Relaxed structures: CdAl2Se4

In CdAl2Se4, every Se atom was replaced by S or Te. Each began in the structure of CdAl2Se4, and the atoms and the lattice relaxed within its symmetry.

CdAl2Se4 (I-4), relaxed in vdW-DF3-opt2 (Quantum ESPRESSO):
{"group": "I-4", "cell": {"a": 5.773, "c": 10.8}, "sites": [["Al", "2b", 0, 0, 0.5], ["Al", "2d", 0, 0.5, 0.75], ["Cd", "2a", 0, 0, 0], ["Se", "8g", 0.2242, 0.2386, 0.3606]]}

CdAl2Se4 (I-4), relaxed in vdW-DF-cx (SIESTA):
{"group": "I-4", "cell": {"a": 5.779, "c": 10.867}, "sites": [["Al", "2b", 0, 0, 0.5], ["Al", "2d", 0, 0.5, 0.75], ["Cd", "2a", 0, 0, 0], ["Se", "8g", 0.2229, 0.2412, 0.3602]]}

CdAl2S4 (I-4), relaxed in vdW-DF3-opt2 (Quantum ESPRESSO):
{"group": "I-4", "cell": {"a": 5.545, "c": 10.179}, "sites": [["Al", "2b", 0, 0, 0.5], ["Al", "2d", 0, 0.5, 0.75], ["Cd", "2a", 0, 0, 0], ["S", "8g", 0.2275, 0.7703, 0.6371]]}

CdAl2S4 (I-4), relaxed in LAK (VASP):
{"group": "I-4", "cell": {"a": 5.665, "c": 10.186}, "sites": [["Al", "2b", 0, 0, 0.5], ["Al", "2d", 0, 0.5, 0.75], ["Cd", "2a", 0, 0, 0], ["S", "8g", 0.2141, 0.7624, 0.6333]]}

CdAl2S4 (I-4), relaxed in vdW-DF-cx (SIESTA):
{"group": "I-4", "cell": {"a": 5.527, "c": 10.202}, "sites": [["Al", "2b", 0, 0, 0.5], ["Al", "2d", 0, 0.5, 0.75], ["Cd", "2a", 0, 0, 0], ["S", "8g", 0.226, 0.2335, 0.361]]}

CdAl2Te4 (I-4), relaxed in vdW-DF3-opt2 (Quantum ESPRESSO):
{"group": "I-4", "cell": {"a": 6.18, "c": 11.86}, "sites": [["Al", "2b", 0, 0, 0.5], ["Al", "2d", 0, 0.5, 0.75], ["Cd", "2a", 0, 0, 0], ["Te", "8g", 0.2216, 0.2502, 0.3604]]}

CdAl2Te4 (I-4), relaxed in LAK (VASP):
{"group": "I-4", "cell": {"a": 6.357, "c": 12.025}, "sites": [["Al", "2b", 0, 0, 0.5], ["Al", "2d", 0, 0.5, 0.75], ["Cd", "2a", 0, 0, 0], ["Te", "8g", 0.2294, 0.2377, 0.3636]]}

CdAl2Te4 (I-4), relaxed in vdW-DF-cx (SIESTA):
{"group": "I-4", "cell": {"a": 6.184, "c": 11.898}, "sites": [["Al", "2b", 0, 0, 0.5], ["Al", "2d", 0, 0.5, 0.75], ["Cd", "2a", 0, 0, 0], ["Te", "8g", 0.221, 0.252, 0.3603]]}

CdAl2S4 (I-4), held on the lattice of CdAl2Se4, relaxed in r2SCAN (our DFT code):
{"group": "I-4", "cell": {"a": 5.82, "c": 10.773}, "sites": [["Al", "2b", 0, 0, 0.5], ["Al", "2d", 0, 0.5, 0.75], ["Cd", "2a", 0, 0, 0], ["S", "8g", 0.2023, 0.7496, 0.6257]]}

CdAl2S4 (I-4), held on the lattice of CdAl2Se4, relaxed in PBEsol (our DFT code):
{"group": "I-4", "cell": {"a": 5.738, "c": 10.736}, "sites": [["Al", "2b", 0, 0, 0.5], ["Al", "2d", 0, 0.5, 0.75], ["Cd", "2a", 0, 0, 0], ["S", "8g", 0.2098, 0.7527, 0.6274]]}

CdAl2S4 (I-4), held on the lattice of CdAl2Se4, relaxed in vdW-DF3-opt2 (Quantum ESPRESSO):
{"group": "I-4", "cell": {"a": 5.773, "c": 10.8}, "sites": [["Al", "2b", 0, 0, 0.5], ["Al", "2d", 0, 0.5, 0.75], ["Cd", "2a", 0, 0, 0], ["S", "8g", 0.2093, 0.7552, 0.6287]]}

CdAl2S4 (I-4), held on the lattice of CdAl2Se4, relaxed in LAK (VASP):
{"group": "I-4", "cell": {"a": 5.91, "c": 10.846}, "sites": [["Al", "2b", 0, 0, 0.5], ["Al", "2d", 0, 0.5, 0.75], ["Cd", "2a", 0, 0, 0], ["S", "8g", 0.1953, 0.7479, 0.6249]]}

CdAl2S4 (I-4), held on the lattice of CdAl2Se4, relaxed in vdW-DF-cx (SIESTA):
{"group": "I-4", "cell": {"a": 5.779, "c": 10.867}, "sites": [["Al", "2b", 0, 0, 0.5], ["Al", "2d", 0, 0.5, 0.75], ["Cd", "2a", 0, 0, 0], ["S", "8g", 0.2143, 0.7579, 0.6301]]}
